Relaxed structures: NiCu7

In NiCu7, every Cu atom was replaced by Fe or Ag. Each began in the structure of NiCu7, and the atoms and the lattice relaxed within its symmetry.

NiCu7 (Cmmm), relaxed in PBE (Quantum ESPRESSO):
{"group": "Cmmm", "cell": {"a": 5.115, "b": 7.162, "c": 5.114}, "sites": [["Cu", "2a", 0, 0, 0], ["Cu", "2b", 0, 0.5, 0], ["Cu", "2d", 0, 0, 0.5], ["Cu", "8m", 0.25, 0.25, 0.2518], ["Ni", "2c", 0, 0.5, 0.5]]}

NiFe7 (Cmmm), held on the lattice of NiCu7, spin-polarized, relaxed in PBE (Quantum ESPRESSO):
{"group": "Cmmm", "cell": {"a": 5.115, "b": 7.161, "c": 5.114}, "sites": [["Fe", "2a", 0, 0, 0], ["Fe", "2b", 0, 0.5, 0], ["Fe", "2d", 0, 0, 0.5], ["Fe", "8m", 0.25, 0.25, 0.2535], ["Ni", "2c", 0, 0.5, 0.5]]}
